Trigonal Cd6MnTe7 from first principles

This crystal was modelled from Cd6ZnTe7 (R3m; itself made from CdTe by substitution) by replacing Zn by Mn.

VASP relaxed the cell in r2SCAN, with PBE PAW potentials (Mn_pv, Cd, Te), a 500 eV cutoff, Gaussian smearing of 0.02 eV. A copy was also relaxed with PBEsol (Quantum ESPRESSO) and the machine-learned potential MACE-MPA-0.

Computing times, on virtual CPUs of a shared AMD EPYC server
Method | k-points | One run
r2SCAN (VASP) | 6×6×6 | not given
PBEsol (Quantum ESPRESSO) | 6×6×6 | 12 min on 16 CPUs
MACE-MPA-0 | n/a | under 1 s on 1 CPU
One run is the wall time to compute the 14-atom cell from scratch, at fixed geometry with those k-points, plus any analysis of its bands, orbitals and charges, which differs between methods.

Spin-orbit coupling is left out of the properties listed below, though the crystal holds Te. The formation energy's elemental references include antiferromagnetic fcc Mn. The spins were started parallel, and another order may lie lower.

data_Cd6MnTe7
_symmetry_space_group_name_H-M 'R3m'
_symmetry_Int_Tables_number 160
_cell_length_a 4.625
_cell_length_b 4.625
_cell_length_c 79.059
_cell_angle_alpha 90
_cell_angle_beta 90
_cell_angle_gamma 120
loop_
_atom_site_label
_atom_site_fract_x
_atom_site_fract_y
_atom_site_fract_z
Mn1 0 0 0.1432
Cd1 0 0 0.0002
Cd2 0 0 0.2855
Cd3 0 0 0.5707
Cd4 0 0 0.856
Cd5 0 0 0.4296
Cd6 0 0 0.7149
Te1 0 0 0.9643
Te2 0 0 0.2496
Te3 0 0 0.5348
Te4 0 0 0.8199
Te5 0 0 0.1085
Te6 0 0 0.3937
Te7 0 0 0.679

At 0 K, MACE-MPA-0 finds no imaginary vibration in a supercell of 56 atoms.

Property | r2SCAN | PBEsol | MACE-MPA-0
Band gap (eV) | 0.92 | 0.24 | n/a
Formation energy (eV/atom) | −0.564 | −0.299 | −0.441
Spin moment per atom (μB) | 0.36 | 0.36 | n/a
Volume per atom (Å³) | 34.86 | 33.77 | 36.28
Bulk modulus (GPa) | n/a | n/a | 35

In r2SCAN the valence edge is mainly Te p and Mn d; the conduction edge is mainly Cd s and Te s.